Relaxed structures: HfS2

The crystal structure of HfS2 was changed from octahedral (1T) to I-42d, P63mc or pyrite. The composition was held, and the atoms and the lattice relaxed within each structure's symmetry.

HfS2 (I-42d), relaxed in PBE+D3(BJ) (GPAW):
{"group": "I-42d", "cell": {"a": 5.492, "c": 10.811}, "sites": [["Hf", "4a", 0, 0, 0], ["S", "8d", 0.2408, 0.25, 0.625]]}

HfS2 (I-42d), relaxed in LDA (SIESTA):
{"group": "I-42d", "cell": {"a": 5.352, "c": 10.625}, "sites": [["Hf", "4a", 0, 0, 0], ["S", "8d", 0.2331, 0.25, 0.625]]}

HfS2 (P63mc), relaxed in LDA (SIESTA):
{"group": "P6_3mc", "cell": {"a": 3.555, "c": 11.44}, "sites": [["Hf", "2b", "1/3", "2/3", 0.6251], ["S", "2a", 0, 0, 0.4987], ["S", "2b", "1/3", "2/3", 0.2513]]}

HfS2 (Pa-3), unstable to distortion according to a learned potential, relaxed in PBE+D3(BJ) (GPAW):
{"group": "Pa-3", "cell": {"a": 6.242}, "sites": [["Hf", "4a", 0, 0, 0], ["S", "8c", 0.1505, 0.6505, 0.8495]]}
